Relaxed structures from a DFT study of La on Pb's site in Pb2ZrTiO6 (R3m)

They can include metastable forms and reference structures, such as a clean host or a free molecule. Learned potentials proposed many of the starting structures, and made any amorphous part.

A periodic cell (1 La, 36 O, 11 Pb, 6 Ti and 6 Zr atoms, charge +1), relaxed in DD-RSH-CAM:
60
Lattice="5.7339 -6.621 -4.7477 -2.867 8.2762 -4.7477 5.7339 6.621 4.7477" pbc="T T T"
O 4.208 2.431 -7.629
Pb 2.911 4.933 -7.111
Ti 2.87 1.653 -6.258
O 5.741 -1.67 -5.334
O 4.269 0.838 -5.315
O 2.859 3.277 -5.305
O 1.429 5.822 -5.338
O 4.325 5.761 -5.312
O 7.164 5.797 -5.323
Pb 2.873 -1.615 -4.741
Pb 0.006 3.301 -4.741
Pb 5.731 3.319 -4.743
Pb 8.59 8.26 -4.747
Zr 5.768 -0.013 -3.865
Zr 2.869 5.003 -3.852
Zr 8.602 4.948 -3.845
O 4.148 -0.734 -2.903
O 5.59 1.739 -2.895
O 1.408 4.015 -2.884
O 4.301 3.983 -2.878
O 7.058 4.055 -2.893
O 2.884 6.724 -2.851
O 8.59 6.705 -2.877
O 1.513 9.043 -2.885
O 7.228 9.042 -2.867
O 4.221 9.071 -2.881
O 7.237 -0.884 -2.847
La 2.882 1.64 -2.504
Pb 8.611 1.658 -2.361
Pb 0.009 6.682 -2.387
Pb 5.752 6.704 -2.395
Pb 2.854 11.579 -2.371
Ti 8.609 -1.651 -1.469
Ti 2.865 -1.647 -1.483
Ti 0.02 3.309 -1.493
Ti 5.721 3.311 -1.493
Ti 2.873 8.288 -1.485
O 2.856 0.028 -0.615
O 8.594 -0.017 -0.56
O 10.063 2.449 -0.606
O 1.462 2.485 -0.616
O 4.281 2.465 -0.606
O 7.139 2.453 -0.605
O 5.707 4.95 -0.589
O 1.434 7.477 -0.573
O 4.311 7.5 -0.57
O 7.209 7.452 -0.552
O 2.861 9.948 -0.603
O 4.304 12.444 -0.589
Pb 5.758 0.041 0.011
Pb 2.867 4.932 0.025
Zr 2.869 1.649 0.877
Zr 8.607 1.681 0.895
Zr 5.707 6.606 0.879
O 8.611 3.455 1.849
O 5.881 8.364 1.847
O 2.865 3.408 1.86
O 4.209 5.759 1.892
O 7.293 5.854 1.855
O 4.395 10.667 1.854

A periodic cell (1 La, 36 O, 11 Pb, 6 Ti and 6 Zr atoms, net moment 1 μB), relaxed in DD-RSH-CAM:
60
Lattice="5.7339 -6.621 -4.7477 -2.867 8.2762 -4.7477 5.7339 6.621 4.7477" pbc="T T T"
O 4.21 2.452 -7.62
Pb 2.924 4.921 -7.108
Ti 2.866 1.64 -6.259
O 1.435 5.827 -5.351
O 5.718 -1.694 -5.316
O 4.226 0.834 -5.28
O 2.839 3.282 -5.316
O 4.325 5.756 -5.318
O 7.161 5.86 -5.3
Pb 2.871 -1.577 -4.729
Pb 5.799 3.274 -4.746
Pb 8.597 8.233 -4.739
Zr 5.775 -0.011 -3.861
Zr 2.871 4.967 -3.875
Zr 8.598 4.946 -3.835
O 4.124 -0.715 -2.893
O 5.586 1.737 -2.872
O 1.394 4.018 -2.881
O 4.286 3.964 -2.871
O 7.043 4.074 -2.873
O 2.869 6.676 -2.888
O 8.587 6.742 -2.872
O 1.506 9.055 -2.897
O 4.25 9.118 -2.919
O 7.223 9.055 -2.873
O 7.228 -0.898 -2.838
La 2.89 1.62 -2.514
Pb 8.602 1.664 -2.37
Pb 5.732 6.712 -2.379
Pb 0.06 6.688 -2.348
Pb 2.861 11.544 -2.332
Ti 2.87 -1.64 -1.487
Ti 8.608 -1.644 -1.466
Ti 0.027 3.308 -1.502
Ti 5.709 3.316 -1.494
Ti 2.892 8.283 -1.539
O 2.858 0.045 -0.609
O 8.575 0.003 -0.574
O 10.063 2.437 -0.628
O 1.467 2.491 -0.617
O 4.274 2.47 -0.601
O 7.146 2.469 -0.62
O 5.694 4.947 -0.578
O 4.384 7.494 -0.556
O 4.314 12.484 -0.574
O 7.208 7.446 -0.548
O 1.299 7.463 -0.522
O 2.816 10.079 -0.543
Pb 5.778 0.029 0.015
Pb 2.872 4.945 0.033
Pb 5.7 9.906 0.008
Zr 2.865 1.655 0.87
Zr 8.625 1.707 0.875
Zr 5.696 6.604 0.879
O 8.621 3.473 1.845
O 5.887 8.364 1.844
O 2.873 3.418 1.858
O 4.186 5.783 1.893
O 7.292 5.868 1.861
O 4.39 10.663 1.866

A periodic cell (36 O, 12 Pb, 6 Ti and 6 Zr atoms), relaxed in HSE06:
60
Lattice="5.7339 -6.621 -4.7477 -2.867 8.2762 -4.7477 5.7339 6.621 4.7477" pbc="T T T"
O 4.205 2.451 -7.622
Ti 2.876 1.658 -6.236
O 5.718 -1.654 -5.329
O 4.288 0.841 -5.322
O 2.847 3.316 -5.326
O 1.43 5.819 -5.321
O 4.31 5.789 -5.323
O 7.159 5.822 -5.315
Pb 2.879 -1.627 -4.74
Pb 0.012 3.306 -4.744
Pb 5.746 3.307 -4.742
Pb -2.862 8.266 -4.747
Zr 5.742 0.001 -3.864
Zr 2.874 4.971 -3.862
Zr 8.609 4.964 -3.864
O 4.209 -0.859 -2.883
O 7.231 -0.893 -2.874
O 5.738 1.754 -2.882
O 1.339 4.115 -2.878
O 4.368 4.078 -2.876
O 7.074 4.108 -2.875
O 2.873 6.731 -2.874
O 8.599 6.724 -2.881
O 1.505 9.047 -2.876
O 7.227 9.038 -2.875
O 4.201 9.081 -2.88
Pb 5.759 -3.298 -2.407
Pb 2.883 1.655 -2.414
Pb 8.62 1.668 -2.41
Pb 0.031 6.631 -2.416
Pb 5.772 6.643 -2.414
Ti 2.871 -1.655 -1.482
Ti 8.609 -1.648 -1.483
Ti 0.007 3.317 -1.486
Ti 5.736 3.319 -1.487
Ti 2.88 8.271 -1.493
O 2.851 0.007 -0.579
O 8.575 0.001 -0.575
O 1.431 2.508 -0.574
O 4.312 2.48 -0.573
O 7.154 2.495 -0.575
O 10.046 2.475 -0.575
O 5.712 4.968 -0.576
O 1.436 7.448 -0.576
O 7.179 7.442 -0.576
O 4.302 7.479 -0.573
O 2.845 9.948 -0.585
O 4.311 12.423 -0.568
Pb 5.745 0.019 -0.011
Pb 2.878 4.957 0.005
Zr 2.869 1.652 0.881
Zr 8.608 1.669 0.88
Zr 5.738 6.617 0.888
O 2.879 3.412 1.866
O 8.601 3.416 1.876
O 7.243 5.744 1.87
O 4.202 5.774 1.876
O 5.748 8.38 1.864
O 4.368 10.694 1.874
Pb 5.748 3.291 2.338
